Crystal record: Y2CoAl4Ge2 (I4/mmm)

The starting structure is a calculated one, made by putting other elements into a structure from the Materials Project or the Crystallography Open Database and relaxing it with the learned potential PET-OMat.

How was it computed?
r2SCAN: meta-GGA DFT (VASP), gave the structure
SevenNet-0: machine-learned potential, relaxed for itself
N12: plane-wave DFT (VASP), relaxed for itself

Computing times, on virtual CPUs of a shared Intel Xeon server
Method | k-points | One run
r2SCAN (VASP) | 8×8×8 | not given
N12 (VASP) | 8×8×8 | not given
r2SCAN+rVV10 (VASP) | 8×8×8 | not given
HSE06 (VASP) | 8×8×8 | not given
SevenNet-0 | n/a | under 1 s on 1 CPU
PBEsol+DMFT (w2dynamics) | 8×8×8 | 9 min on 8 CPUs
One run is the wall time to compute the 9-atom cell from scratch, at fixed geometry with those k-points, plus any analysis of its bands, orbitals and charges, which differs between methods. HSE06 (VASP) takes its exact exchange from every second k-point along each axis. DMFT's k-points and times are for primitive cells, which can have fewer atoms, and one run covers its bands and all the iterations of its loop.

The properties listed below are for a state with no moment on Co. N12 is a nonseparable gradient functional of the Minnesota family, fitted to molecules and solids. The density of states is a broadened average over interpolated bands, and can be 20% or more from the value at the Fermi level itself.

Where are the atoms?
The crystal is tetragonal (I4/mmm). Its primitive cell in extended XYZ format, in Å:
9
Lattice="0 -4.1073 0 -4.1073 0 0 2.0536 -2.0536 -9.7296" pbc="T T T"
Al -2.054 -4.107 -8.46
Al 0 -2.054 -1.269
Al 0 -2.054 -8.46
Al -2.054 -4.107 -1.269
Co 0 0 0
Ge -2.054 -2.054 -3.163
Ge 0 -4.107 -6.567
Y -2.054 -2.054 -6.142
Y 0 -4.107 -3.588

What does the calculation predict?
Property | Method and value
Formation energy (eV/atom) | r2SCAN gives −0.701, SevenNet-0 gives −0.684, N12 gives −0.697
Volume per atom (Å³) | r2SCAN gives 18.24, SevenNet-0 gives 18.54, N12 gives 17.67
Bulk modulus (GPa) | SevenNet-0 gives 87
Density of states at E_F (states/eV per atom) | r2SCAN gives 0.22, N12 gives 0.29

It has no band gap in r2SCAN. It has none in HSE06 either. Dynamical mean-field theory (PBEsol+DMFT in w2dynamics; U = 7.3 eV and J = 0.88 eV on Co d) describes the paramagnet at 600 K. Such results depend on U and J. The paramagnet is a Fermi liquid. It has a mass enhancement of 1.0 and no large unscreened d moment.

What is known of its stability?
At 0 K, SevenNet-0 finds no imaginary vibration in a supercell of 36 atoms.